Relaxed structures: Si3Ge2Sn

The amount of Pb in Si3Ge2Sn was varied, by putting it in place of one Sn atom (next to 3 Ge and 1 Si) in cells of 36 and 24 atoms. In each cell the atoms and the lattice relaxed.

Pb substituting for Sn (next to 3 Ge and 1 Si) in Si3Ge2Sn (P3m1), 16.7% Pb, relaxed in PBEsol (GPAW):
{"group": "P31m", "cell": {"a": 6.985, "c": 19.821}, "sites": [["Ge", "1a", 0, 0, 0.049], ["Ge", "2b", "1/3", "2/3", 0.049], ["Ge", "3c", 0, 0.3341, 0.8488], ["Ge", "3c", 0, 0.6612, 0.4803], ["Ge", "3c", 0, 0.6669, 0.0082], ["Pb", "1a", 0, 0, 0.5362], ["Si", "1a", 0, 0, 0.1704], ["Si", "1a", 0, 0, 0.6683], ["Si", "2b", "1/3", "2/3", 0.1705], ["Si", "2b", "1/3", "2/3", 0.6649], ["Si", "3c", 0, 0.333, 0.3244], ["Si", "3c", 0, 0.3331, 0.2054], ["Si", "3c", 0, 0.6661, 0.3596], ["Si", "3c", 0, 0.6671, 0.887], ["Sn", "2b", "1/3", "2/3", 0.535], ["Sn", "3c", 0, 0.3353, 0.7154]]}

Pb substituting for Sn (next to 3 Ge and 1 Si) in Si3Ge2Sn (P3m1), 25% Pb, relaxed in PBEsol (GPAW):
24
Lattice="3.4969 2.0189 0 0 -4.0379 0 0 0 -39.6365" pbc="T T T"
Ge 0 0 -39.426
Ge 2.331 0 -38.625
Si 2.331 0 -36.216
Si 1.166 -2.019 -35.535
Si 1.166 -2.019 -33.177
Si 0 0 -32.49
Ge 0 0 -30.093
Sn 2.331 0 -29.036
Si 2.331 0 -26.467
Sn 1.166 -2.019 -25.487
Ge 1.166 -2.019 -22.845
Si 0 0 -22.093
Ge 0 0 -19.689
Ge 2.331 0 -18.888
Si 2.331 0 -16.479
Si 1.166 -2.019 -15.798
Si 1.166 -2.019 -13.438
Si 0 0 -12.75
Ge 0 0 -10.356
Pb 2.331 0 -9.192
Si 2.331 0 -6.56
Sn 1.166 -2.019 -5.59
Ge 1.166 -2.019 -2.944
Si 0 0 -2.194
